Relaxed structures: Ba3P4

In Ba3P4, one Ba atom in 12 (site 2 of 2) was replaced by Y, Cs or La. All runs used one cell of 28 atoms, in which the atoms and the lattice relaxed.

Ba3P4 (Cc), relaxed in r2SCAN+rVV10:
{"group": "Cc", "cell": {"a": 6.19, "b": 18.174, "c": 8.041, "beta": 112.63}, "sites": [["Ba", "4a", 0.3611, 0.0443, 0.9891], ["Ba", "4a", 0.372, 0.2943, 0.5109], ["Ba", "4a", 0.3742, 0.375, 0.9999], ["P", "4a", 0.2572, 0.4521, 0.3058], ["P", "4a", 0.3032, 0.1282, 0.3446], ["P", "4a", 0.4513, 0.2021, 0.1942], ["P", "4a", 0.4586, 0.1218, 0.6555]]}

Y substituting for Ba (site 2 of 2) in Ba3P4 (Cc), 1 in 12, relaxed in r2SCAN:
28
Lattice="7.4895 0.043 3.0191 0.0528 9.0983 -3.0183 -7.5026 -0.0313 9.089" pbc="T T T"
Ba -0.074 6.036 -1.572
P 1.223 9.063 -1.447
P 2.31 7.674 -0.093
Ba 0.037 9.061 1.55
P -1.178 0.108 1.574
Ba 0.091 3.088 1.558
P -1.602 5.873 1.595
P -2.29 1.462 2.96
Ba 3.823 1.481 3.008
Ba 3.74 7.674 2.974
P 2.654 4.561 3.119
P 4.936 4.587 3.106
Ba -0.06 6.012 4.488
P 1.691 3.247 4.637
P 1.244 8.947 4.606
P -4.917 4.537 5.894
P -2.625 4.57 5.874
Y 3.682 4.747 5.907
Ba -3.704 1.446 5.956
Ba -3.769 7.634 6.01
P 2.397 7.577 5.979
P -6.03 3.188 7.331
P -1.488 5.863 7.345
Ba 0.075 3.036 7.448
P -1.172 0.028 7.604
Ba 0.074 9.101 7.582
P -2.272 1.391 8.956
Ba -3.739 4.502 9.016

Y substituting for Ba (site 2 of 2) in Ba3P4 (Cc), 1 in 12, relaxed in PBE:
28
Lattice="7.4937 0.048 3.023 0.0581 9.0921 -3.0201 -7.5028 -0.0368 9.0908" pbc="T T T"
Ba -0.066 6.035 -1.557
P 1.228 9.068 -1.455
P 2.315 7.667 -0.093
Ba 0.045 9.068 1.538
P -1.182 0.104 1.568
Ba 0.084 3.086 1.569
P -1.596 5.882 1.6
P -2.303 1.471 2.962
Ba 3.827 1.485 3.012
Ba 3.746 7.667 2.984
P 2.654 4.561 3.115
P 4.949 4.582 3.108
Ba -0.051 6.008 4.498
P 1.692 3.232 4.645
P 1.257 8.947 4.602
P -4.919 4.534 5.894
P -2.613 4.557 5.875
Y 3.697 4.731 5.896
Ba -3.705 1.445 5.963
Ba -3.761 7.619 6.009
P 2.412 7.562 5.982
P -6.031 3.173 7.342
P -1.479 5.867 7.353
Ba 0.08 3.036 7.464
P -1.167 0.021 7.598
Ba 0.083 9.092 7.572
P -2.27 1.391 8.962
Ba -3.736 4.499 9.005

Y substituting for Ba (site 2 of 2) in Ba3P4 (Cc), 1 in 12, relaxed in r2SCAN+rVV10:
28
Lattice="7.4432 0.0526 3.0208 0.0638 8.9721 -3.0174 -7.4472 -0.0448 9.0723" pbc="T T T"
Ba -0.092 5.949 -1.579
P 1.213 8.947 -1.446
P 2.277 7.545 -0.09
Ba 0.138 3.078 1.511
P -1.177 0.137 1.586
P -1.585 5.822 1.591
Ba 3.823 1.438 2.972
P -2.281 1.53 2.959
Ba 3.713 7.599 2.977
P 2.649 4.488 3.112
P 4.92 4.536 3.102
Ba -0.044 5.9 4.472
Ba -0.014 0.012 4.569
P 1.692 3.148 4.619
P 1.24 8.828 4.601
P -4.87 4.445 5.887
P -2.585 4.492 5.881
Y 3.733 4.563 5.899
Ba -3.665 1.39 5.962
P 2.38 7.448 5.969
Ba -3.756 7.525 5.972
P -5.977 3.104 7.337
P -1.47 5.819 7.338
Ba 0.092 3.009 7.443
P -1.156 0.021 7.595
Ba 0.081 8.96 7.575
P -2.245 1.387 8.955
Ba -3.702 4.443 9.009

La substituting for Ba (site 2 of 2) in Ba3P4 (Cc), 1 in 12, relaxed in r2SCAN:
28
Lattice="7.502 0.0427 3.0506 0.0527 9.0998 -3.0503 -7.5062 -0.0389 9.1619" pbc="T T T"
Ba -0.063 6.045 -1.575
P 1.212 9.062 -1.466
P 2.306 7.703 -0.096
Ba 0.123 3.085 1.502
P -1.528 5.887 1.524
P -1.195 0.118 1.598
P -2.308 1.489 2.97
Ba 3.834 1.478 3.008
Ba 3.741 7.675 3.017
P 2.643 4.554 3.124
P 4.96 4.59 3.118
Ba -0.037 6.027 4.531
Ba -0.014 0.014 4.605
P 1.613 3.209 4.576
P 1.247 8.987 4.639
P -4.907 4.508 6.011
P -2.589 4.565 6.009
La 3.778 4.581 6.004
P 2.381 7.632 6.013
Ba -3.699 1.438 6.053
Ba -3.78 7.617 6.051
P -6.027 3.178 7.434
P -1.464 5.889 7.435
Ba 0.072 3.045 7.556
Ba 0.061 9.084 7.638
P -1.171 0.041 7.676
P -2.28 1.381 9.049
Ba -3.732 4.527 9.111

La substituting for Ba (site 2 of 2) in Ba3P4 (Cc), 1 in 12, relaxed in PBE:
28
Lattice="7.5076 0.0453 3.0497 0.0559 9.1038 -3.0496 -7.5109 -0.0424 9.157" pbc="T T T"
Ba -0.054 6.054 -1.563
P 1.219 9.072 -1.473
P 2.319 7.704 -0.095
Ba 0.114 3.081 1.514
P -1.521 5.895 1.531
P -1.201 0.113 1.592
P -2.323 1.496 2.971
Ba 3.832 1.485 3.013
Ba 3.752 7.674 3.022
P 2.643 4.561 3.119
P 4.97 4.588 3.116
Ba -0.028 6.033 4.536
Ba -0.014 0.017 4.589
P 1.609 3.207 4.58
P 1.258 8.994 4.631
P -4.915 4.512 6.002
P -2.582 4.56 5.999
La 3.782 4.584 5.993
P 2.398 7.627 6.011
Ba -3.707 1.443 6.056
Ba -3.771 7.611 6.051
P -6.039 3.173 7.435
P -1.454 5.892 7.435
Ba 0.071 3.042 7.561
Ba 0.066 9.086 7.62
P -1.173 0.035 7.665
P -2.288 1.382 9.046
Ba -3.733 4.527 9.091

La substituting for Ba (site 2 of 2) in Ba3P4 (Cc), 1 in 12, relaxed in r2SCAN+rVV10:
28
Lattice="7.4527 0.0428 3.0435 0.052 9.0092 -3.0407 -7.4545 -0.0376 9.1348" pbc="T T T"
Ba -0.076 5.978 -1.582
P 1.205 8.976 -1.458
P 2.285 7.604 -0.092
Ba 0.138 3.07 1.486
P -1.517 5.857 1.52
P -1.182 0.119 1.594
P -2.287 1.503 2.963
Ba 3.821 1.453 2.99
Ba 3.707 7.614 3
P 2.623 4.506 3.116
P 4.928 4.55 3.111
Ba -0.046 5.953 4.509
Ba -0.014 0.018 4.597
P 1.603 3.151 4.566
P 1.237 8.899 4.63
Ba -3.662 1.41 6.031
P -4.876 4.457 5.999
P -2.568 4.522 6
La 3.754 4.536 5.996
P 2.363 7.53 5.999
Ba -3.766 7.553 6.029
P -5.987 3.12 7.421
P -1.453 5.856 7.422
Ba 0.082 3.025 7.529
Ba 0.064 8.995 7.624
P -1.161 0.037 7.658
P -2.26 1.387 9.026
Ba -3.706 4.48 9.092
